Relaxed structures: K2Sc2As2O

In K2Sc2As2O, every K atom was replaced by Na, Cs or Tl. Each began in the structure of K2Sc2As2O, and the atoms and the lattice relaxed within its symmetry.

K2Sc2As2O (I4/mmm), relaxed in rev-vdW-DF2 (VASP):
{"group": "I4/mmm", "cell": {"a": 4.354, "c": 16.803}, "sites": [["As", "4e", 0, 0, 0.3923], ["K", "4e", 0, 0, 0.1802], ["O", "2a", 0, 0, 0], ["Sc", "4c", 0, 0.5, 0]]}

Na2Sc2As2O (I4/mmm), relaxed in rev-vdW-DF2 (VASP):
{"group": "I4/mmm", "cell": {"a": 4.285, "c": 15.146}, "sites": [["As", "4e", 0, 0, 0.3789], ["Na", "4e", 0, 0, 0.1812], ["O", "2a", 0, 0, 0], ["Sc", "4c", 0, 0.5, 0]]}

Cs2Sc2As2O (I4/mmm), relaxed in rev-vdW-DF2 (VASP):
{"group": "I4/mmm", "cell": {"a": 4.377, "c": 19.17}, "sites": [["As", "4e", 0, 0, 0.4066], ["Cs", "4e", 0, 0, 0.1794], ["O", "2a", 0, 0, 0], ["Sc", "4c", 0, 0.5, 0]]}

Tl2Sc2As2O (I4/mmm), relaxed in rev-vdW-DF2 (VASP):
{"group": "I4/mmm", "cell": {"a": 4.274, "c": 17.288}, "sites": [["As", "4e", 0, 0, 0.394], ["O", "2a", 0, 0, 0], ["Sc", "4c", 0, 0.5, 0], ["Tl", "4e", 0, 0, 0.1833]]}

Tl2Sc2As2O (I4/mmm), held on the lattice of K2Sc2As2O, relaxed in r2SCAN+rVV10 (VASP):
{"group": "I4/mmm", "cell": {"a": 4.358, "c": 16.747}, "sites": [["As", "4e", 0, 0, 0.3929], ["O", "2a", 0, 0, 0], ["Sc", "4c", 0, 0.5, 0], ["Tl", "4e", 0, 0, 0.1849]]}

Tl2Sc2As2O (I4/mmm), held on the lattice of K2Sc2As2O, relaxed in rev-vdW-DF2 (VASP):
{"group": "I4/mmm", "cell": {"a": 4.354, "c": 16.801}, "sites": [["As", "4e", 0, 0, 0.3928], ["O", "2a", 0, 0, 0], ["Sc", "4c", 0, 0.5, 0], ["Tl", "4e", 0, 0, 0.1843]]}
